HfTiSO (P3m1)

HfTiSO was derived from Zr2SO (P-6m2; itself made from TiS by substitution) by making a 1 + 1 superlattice of Zr and Hf (0001) planes, then replacing Zr by Ti.

Method
Structure relaxed by PBEsol in the program VASP. Relaxed separately: the machine-learned potential SevenNet-0.

Computing times, on virtual CPUs of a shared server
Method | k-points | One run
PBEsol (VASP) | 13×13×6 | 76 s on 1 CPU
SCAN (VASP) | 13×13×6 | 2.3 min on 2 CPUs
HSE06 (VASP) | 7×7×3 | 5.9 min on 6 CPUs
SevenNet-0 | n/a | under 1 s on 1 CPU
One run is the wall time to compute the 4-atom cell from scratch, at fixed geometry with those k-points, plus any analysis of its bands, orbitals and charges, which differs between methods.

The formation energy's elemental references include the S8 molecule.

Structure
The crystal is trigonal (P3m1). Its primitive cell in fractional coordinates:
a, b, c = 3.09, 3.09, 6.277 Å; α, β, γ = 90°, 90°, 120°
O 0 0 0.4917
S 0 0 0.0141
Hf 0.3333 0.6667 0.7288
Ti 0.3333 0.6667 0.2654

Hf has 3 O at 2.32 and 3 S at 2.53 Å; Ti has 3 O at 2.28 and 3 S at 2.38 Å.

Stability
At 0 K, PBEsol finds no imaginary vibration at the zone centre, though SevenNet-0 finds it unstable, with imaginary vibration in a supercell of 16 atoms (down to 56i cm⁻¹).

Properties
Property | PBEsol | SevenNet-0
Formation energy (eV/atom) | −1.949 | −1.727
Volume per atom (Å³) | 12.98 | 13.75
Bulk modulus (GPa) | n/a | 100
Highest TO phonon at Γ (cm⁻¹) | 397 | 387

It has no band gap in PBEsol.